Relaxed structures: CsVF3

In CsVF3, every V atom was replaced by Nb or Ta. Each began in the structure of CsVF3, and the atoms and the lattice relaxed within its symmetry.

CsVF3 (Pm-3m), spin-polarized, relaxed in PBEsol (GPAW):
{"group": "Pm-3m", "cell": {"a": 4.232}, "sites": [["Cs", "1a", 0, 0, 0], ["F", "3c", 0, 0.5, 0.5], ["V", "1b", 0.5, 0.5, 0.5]]}

CsVF3 (Pm-3m), spin-polarized, relaxed in GAM (VASP):
{"group": "Pm-3m", "cell": {"a": 4.364}, "sites": [["Cs", "1a", 0, 0, 0], ["F", "3c", 0, 0.5, 0.5], ["V", "1b", 0.5, 0.5, 0.5]]}

CsVF3 (Pm-3m), spin-polarized, relaxed in PBEsol+D3(BJ)-ATM (our DFT code):
{"group": "Pm-3m", "cell": {"a": 4.19}, "sites": [["Cs", "1a", 0, 0, 0], ["F", "3c", 0, 0.5, 0.5], ["V", "1b", 0.5, 0.5, 0.5]]}

CsVF3 (Pm-3m), spin-polarized, relaxed in HISS (our DFT code):
{"group": "Pm-3m", "cell": {"a": 4.276}, "sites": [["Cs", "1a", 0, 0, 0], ["F", "3c", 0, 0.5, 0.5], ["V", "1b", 0.5, 0.5, 0.5]]}

CsVF3 (Pm-3m), spin-polarized, relaxed in HSE06 (our DFT code):
{"group": "Pm-3m", "cell": {"a": 4.29}, "sites": [["Cs", "1a", 0, 0, 0], ["F", "3c", 0, 0.5, 0.5], ["V", "1b", 0.5, 0.5, 0.5]]}

CsNbF3 (Pm-3m), relaxed in r2SCAN (our DFT code):
{"group": "Pm-3m", "cell": {"a": 4.376}, "sites": [["Cs", "1a", 0, 0, 0], ["F", "3c", 0, 0.5, 0.5], ["Nb", "1b", 0.5, 0.5, 0.5]]}

CsNbF3 (Pm-3m), relaxed in PBEsol (GPAW):
{"group": "Pm-3m", "cell": {"a": 4.323}, "sites": [["Cs", "1a", 0, 0, 0], ["F", "3c", 0, 0.5, 0.5], ["Nb", "1b", 0.5, 0.5, 0.5]]}

CsNbF3 (Pm-3m), relaxed in GAM (VASP):
{"group": "Pm-3m", "cell": {"a": 4.471}, "sites": [["Cs", "1a", 0, 0, 0], ["F", "3c", 0, 0.5, 0.5], ["Nb", "1b", 0.5, 0.5, 0.5]]}

CsNbF3 (Pm-3m), relaxed in PBEsol+D3(BJ)-ATM (our DFT code):
{"group": "Pm-3m", "cell": {"a": 4.299}, "sites": [["Cs", "1a", 0, 0, 0], ["F", "3c", 0, 0.5, 0.5], ["Nb", "1b", 0.5, 0.5, 0.5]]}

CsNbF3 (Pm-3m), relaxed in r2SCAN+D3(BJ) (our DFT code):
{"group": "Pm-3m", "cell": {"a": 4.36}, "sites": [["Cs", "1a", 0, 0, 0], ["F", "3c", 0, 0.5, 0.5], ["Nb", "1b", 0.5, 0.5, 0.5]]}

CsNbF3 (Pm-3m), relaxed in HSE06 (our DFT code):
{"group": "Pm-3m", "cell": {"a": 4.375}, "sites": [["Cs", "1a", 0, 0, 0], ["F", "3c", 0, 0.5, 0.5], ["Nb", "1b", 0.5, 0.5, 0.5]]}

CsTaF3 (Pm-3m), unstable to distortion according to a learned potential, relaxed in PBEsol (GPAW):
{"group": "Pm-3m", "cell": {"a": 4.323}, "sites": [["Cs", "1a", 0, 0, 0], ["F", "3c", 0, 0.5, 0.5], ["Ta", "1b", 0.5, 0.5, 0.5]]}

CsTaF3 (Pm-3m), unstable to distortion according to a learned potential, relaxed in GAM (VASP):
{"group": "Pm-3m", "cell": {"a": 4.462}, "sites": [["Cs", "1a", 0, 0, 0], ["F", "3c", 0, 0.5, 0.5], ["Ta", "1b", 0.5, 0.5, 0.5]]}

CsTaF3 (Pm-3m), unstable to distortion according to a learned potential, relaxed in PBEsol+D3(BJ)-ATM (our DFT code):
{"group": "Pm-3m", "cell": {"a": 4.29}, "sites": [["Cs", "1a", 0, 0, 0], ["F", "3c", 0, 0.5, 0.5], ["Ta", "1b", 0.5, 0.5, 0.5]]}

CsTaF3 (Pm-3m), unstable to distortion according to a learned potential, relaxed in r2SCAN+D3(BJ) (our DFT code):
{"group": "Pm-3m", "cell": {"a": 4.34}, "sites": [["Cs", "1a", 0, 0, 0], ["F", "3c", 0, 0.5, 0.5], ["Ta", "1b", 0.5, 0.5, 0.5]]}

CsTaF3 (Pm-3m), unstable to distortion according to a learned potential, relaxed in HISS (our DFT code):
{"group": "Pm-3m", "cell": {"a": 4.343}, "sites": [["Cs", "1a", 0, 0, 0], ["F", "3c", 0, 0.5, 0.5], ["Ta", "1b", 0.5, 0.5, 0.5]]}

CsTaF3 (Pm-3m), unstable to distortion according to a learned potential, relaxed in HSE06 (our DFT code):
{"group": "Pm-3m", "cell": {"a": 4.357}, "sites": [["Cs", "1a", 0, 0, 0], ["F", "3c", 0, 0.5, 0.5], ["Ta", "1b", 0.5, 0.5, 0.5]]}

CsTaF3 (Pm-3m), held on the lattice of CsVF3, relaxed in r2SCAN (our DFT code):
{"group": "Pm-3m", "cell": {"a": 4.266}, "sites": [["Cs", "1a", 0, 0, 0], ["F", "3c", 0, 0.5, 0.5], ["Ta", "1b", 0.5, 0.5, 0.5]]}

CsTaF3 (Pm-3m), held on the lattice of CsVF3, relaxed in PBEsol (GPAW):
{"group": "Pm-3m", "cell": {"a": 4.232}, "sites": [["Cs", "1a", 0, 0, 0], ["F", "3c", 0, 0.5, 0.5], ["Ta", "1b", 0.5, 0.5, 0.5]]}

CsTaF3 (Pm-3m), held on the lattice of CsVF3, relaxed in GAM (VASP):
{"group": "Pm-3m", "cell": {"a": 4.364}, "sites": [["Cs", "1a", 0, 0, 0], ["F", "3c", 0, 0.5, 0.5], ["Ta", "1b", 0.5, 0.5, 0.5]]}

CsTaF3 (Pm-3m), held on the lattice of CsVF3, relaxed in PBEsol+D3(BJ)-ATM (our DFT code):
{"group": "Pm-3m", "cell": {"a": 4.19}, "sites": [["Cs", "1a", 0, 0, 0], ["F", "3c", 0, 0.5, 0.5], ["Ta", "1b", 0.5, 0.5, 0.5]]}

CsTaF3 (Pm-3m), held on the lattice of CsVF3, relaxed in r2SCAN+D3(BJ) (our DFT code):
{"group": "Pm-3m", "cell": {"a": 4.249}, "sites": [["Cs", "1a", 0, 0, 0], ["F", "3c", 0, 0.5, 0.5], ["Ta", "1b", 0.5, 0.5, 0.5]]}

CsTaF3 (Pm-3m), held on the lattice of CsVF3, relaxed in HISS (our DFT code):
{"group": "Pm-3m", "cell": {"a": 4.276}, "sites": [["Cs", "1a", 0, 0, 0], ["F", "3c", 0, 0.5, 0.5], ["Ta", "1b", 0.5, 0.5, 0.5]]}

CsTaF3 (Pm-3m), held on the lattice of CsVF3, relaxed in HSE06 (our DFT code):
{"group": "Pm-3m", "cell": {"a": 4.29}, "sites": [["Cs", "1a", 0, 0, 0], ["F", "3c", 0, 0.5, 0.5], ["Ta", "1b", 0.5, 0.5, 0.5]]}
